Relaxed structures: BaSrZnAl

Films of BaSrZnAl with (11-20) faces were cut to different thicknesses. Each has the bulk's composition, and bare surfaces. Indices refer to the conventional cell of the ordered crystal (R3m). The in-plane lattice was held at the bulk's, and all atoms relaxed.

The (11-20) surface of BaSrZnAl (R3m), 4.5 Å film, relaxed in r2SCAN:
8
Lattice="9.1084 0.051 0 -2.2809 7.482 0 0 0 15.23" pbc="T T F"
Ba 7.806 3.733 6.327
Al 4.877 5.674 6.424
Sr 3.661 2.432 6.546
Zn 6.474 0.569 6.768
Zn 5.334 4.31 8.462
Sr 2.521 6.173 8.684
Al 6.017 1.933 8.806
Ba 6.666 7.474 8.903

The (11-20) surface of BaSrZnAl (R3m), 4.5 Å film, relaxed in PBEsol:
8
Lattice="8.8288 -0.0009 0 -2.253 7.3904 0 0 0 15.23" pbc="T T F"
Ba 7.547 3.645 6.358
Al 4.693 5.557 6.413
Sr 3.537 2.364 6.537
Zn 6.271 0.54 6.724
Zn 5.145 4.235 8.506
Sr 2.411 6.059 8.692
Al 5.82 1.862 8.817
Ba 6.421 7.341 8.872

The (11-20) surface of BaSrZnAl (R3m), 6.7 Å film, relaxed in r2SCAN:
12
Lattice="9.1084 0.051 0 -2.2809 7.482 0 0 0 17.4599" pbc="T T F"
Ba 7.75 3.727 6.279
Al 4.904 5.597 6.422
Sr 3.684 2.491 6.526
Zn 6.421 0.483 6.68
Ba 0.021 0.052 8.73
Al 6.063 1.958 8.73
Zn 5.347 4.486 8.73
Sr 2.398 6.083 8.73
Zn 6.421 0.483 10.78
Sr 3.684 2.491 10.934
Al 4.904 5.597 11.038
Ba 7.75 3.727 11.181

The (11-20) surface of BaSrZnAl (R3m), 6.7 Å film, relaxed in PBEsol:
12
Lattice="8.8288 -0.0009 0 -2.253 7.3904 0 0 0 17.4599" pbc="T T F"
Ba 7.514 3.645 6.324
Al 4.719 5.479 6.4
Sr 3.534 2.416 6.539
Zn 6.231 0.466 6.642
Ba 0.01 0.036 8.73
Al 5.864 1.887 8.73
Zn 5.154 4.389 8.73
Sr 2.294 5.996 8.73
Zn 6.231 0.466 10.818
Sr 3.534 2.416 10.921
Ba 7.514 3.645 11.136
Al 4.719 5.479 11.06

The (11-20) surface of BaSrZnAl (R3m), 8.9 Å film, relaxed in r2SCAN:
16
Lattice="9.1084 0.051 0 -2.2809 7.482 0 0 0 19.6899" pbc="T T F"
Ba 7.678 3.667 6.228
Al 4.856 5.592 6.418
Sr 3.694 2.504 6.557
Zn 6.408 0.456 6.698
Ba 0.026 0.051 8.702
Zn 5.362 4.419 8.71
Al 6.09 1.92 8.751
Sr 2.415 6.155 8.762
Sr 3.555 2.414 10.928
Al 4.949 5.661 10.939
Zn 6.503 0.678 10.98
Ba -1.115 3.792 10.988
Zn 5.267 4.197 12.991
Sr 2.553 6.245 13.133
Al 5.997 1.851 13.272
Ba 6.537 7.408 13.462

The (11-20) surface of BaSrZnAl (R3m), 8.9 Å film, relaxed in PBEsol:
16
Lattice="8.8288 -0.0009 0 -2.253 7.3904 0 0 0 19.6899" pbc="T T F"
Ba 7.467 3.592 6.32
Al 4.679 5.486 6.434
Sr 3.542 2.426 6.585
Zn 6.206 0.443 6.679
Ba 0.05 0.053 8.72
Zn 5.168 4.323 8.715
Al 5.89 1.843 8.773
Sr 2.266 6.048 8.76
Sr 3.392 2.353 10.93
Al 4.764 5.538 10.917
Zn 6.294 0.628 10.975
Ba -1.076 3.748 10.97
Zn 5.08 4.138 13.011
Sr 2.415 6.121 13.105
Al 5.806 1.791 13.255
Ba 6.341 7.287 13.37
